Crystal record: La4CuAg2Ga (R-3m)

This crystal was modelled from La4AuAg2Ga (R-3m) by replacing Au by Cu.

r2SCAN: meta-GGA DFT (VASP), gave the structure
PBEsol: plane-wave DFT (Quantum ESPRESSO), relaxed for itself
SevenNet-l3i5: machine-learned potential, relaxed for itself

Computing times, on virtual CPUs of a shared Intel Xeon server
Method | k-points | One run
r2SCAN (VASP) | 9×9×9 | not given
PBEsol (Quantum ESPRESSO) | 9×9×9 | 4.7 min on 16 CPUs
SevenNet-l3i5 | n/a | under 1 s on 1 CPU
One run is the wall time to compute the 8-atom cell from scratch, at fixed geometry with those k-points, plus any analysis of its bands, orbitals and charges, which differs between methods.

The density of states is a broadened average over interpolated bands, and can be 20% or more from the value at the Fermi level itself.

data_La4CuAg2Ga
_symmetry_space_group_name_H-M 'R-3m'
_symmetry_Int_Tables_number 166
_cell_length_a 5.328
_cell_length_b 5.328
_cell_length_c 26.069
_cell_angle_alpha 90
_cell_angle_beta 90
_cell_angle_gamma 120
loop_
_atom_site_label
_atom_site_fract_x
_atom_site_fract_y
_atom_site_fract_z
Ga1 0 0 0.5
Ag1 0 0 0.2467
La1 0 0 0.1216
La2 0 0 0.3724
Cu1 0 0 0

Property | Method and value
Formation energy (eV/atom) | r2SCAN gives −0.324, PBEsol gives −0.269, SevenNet-l3i5 gives −0.309
Volume per atom (Å³) | r2SCAN gives 26.71, PBEsol gives 25.41, SevenNet-l3i5 gives 26.93
Bulk modulus (GPa) | SevenNet-l3i5 gives 47
Density of states at E_F (states/eV per atom) | r2SCAN gives 0.88, PBEsol gives 1.03

It has no band gap in r2SCAN.

At 0 K, SevenNet-l3i5 finds a vibration that is very soft or unstable.